Crystal record: CBr2OS (P21/c)

CBr2OS was derived from CCl2OS (P21/c) by replacing Cl by Br.

Method
We optimised the atoms and lattice with plane-wave rVV10 in our DFT code, keeping the symmetry. We then ran the hybrid DD-r2SCANH+SOC (our DFT code) on the result. For comparison we relaxed it with the hybrid HSE06+D3(BJ) (our DFT code).

Computing times, on virtual CPUs of a shared AMD EPYC server
Method | k-points | One run
rVV10 (our DFT code) | 4×2×3 | 40 s on 1 CPU
r2SCAN+D3(BJ) (our DFT code) | 4×2×3 | 40 s on 1 CPU
rMS-RPBEl (VASP) | 4×2×3 | not given
DD-r2SCANH+SOC (our DFT code) | 2×1×2 | 90 s on 4 CPUs
HSE06+D3(BJ) (our DFT code) | 3×2×3 | 76 s on 2 CPUs
One run is the wall time to compute the 20-atom cell from scratch, at fixed geometry with those k-points, plus any analysis of its bands, orbitals and charges, which differs between methods. One run of DD-r2SCANH+SOC (our DFT code) leaves out the run for its permittivity. Semilocal runs correct the energies, forces and stresses of HSE06+D3(BJ) (our DFT code) for a coarse k-mesh, and a single run's time leaves them out.

The formation energy's elemental references include the Br2 molecule, diamond-cubic C and the S8 molecule. HSE06+D3(BJ) (our DFT code): In tests on layered crystals, this functional made a layer's own lattice about 1% too small, and put the layers about 3% too close. DD-r2SCANH is a dielectric-dependent global hybrid on r2SCAN, whose share of exact exchange is 1/ε∞. By the cell's electronic permittivity in r2SCAN, 1/ε∞ is 27.0%. The HSE06+D3(BJ) k-mesh is coarse, which can put its gap about 0.05 eV off.

Structure
data_CBr2OS
_symmetry_space_group_name_H-M 'P21/c'
_symmetry_Int_Tables_number 14
_cell_length_a 6.038
_cell_length_b 10.654
_cell_length_c 7.355
_cell_angle_alpha 90
_cell_angle_beta 97.36
_cell_angle_gamma 90
loop_
_atom_site_label
_atom_site_fract_x
_atom_site_fract_y
_atom_site_fract_z
C1 0.0217 0.1672 0.2371
O1 0.0537 0.2775 0.2366
S1 0.8048 0.0696 0.1458
Br1 0.5627 0.2081 0.0035
Br2 0.2491 0.0438 0.3643

Properties
Property | rVV10 | HSE06+D3(BJ) | DD-r2SCANH+SOC
Band gap (eV) | 2.20 | 3.81 | 4.55
Formation energy (eV/atom) | −0.494 | −0.424 | n/a
Volume per atom (Å³) | 23.46 | 24.06 | n/a
Bulk modulus (GPa) | 12 | 8 | n/a
Harmonic-mean electron mass (m_e) | n/a | 2.463 | n/a
Harmonic-mean hole mass (m_e) | 2.64 | 2.89 | n/a

In rVV10 the gap is nearly direct; the valence edge is mainly Br p and S p; the conduction edge is mainly Br p and S p.

Stability
At 0 K, rVV10 finds no imaginary vibration at the zone centre.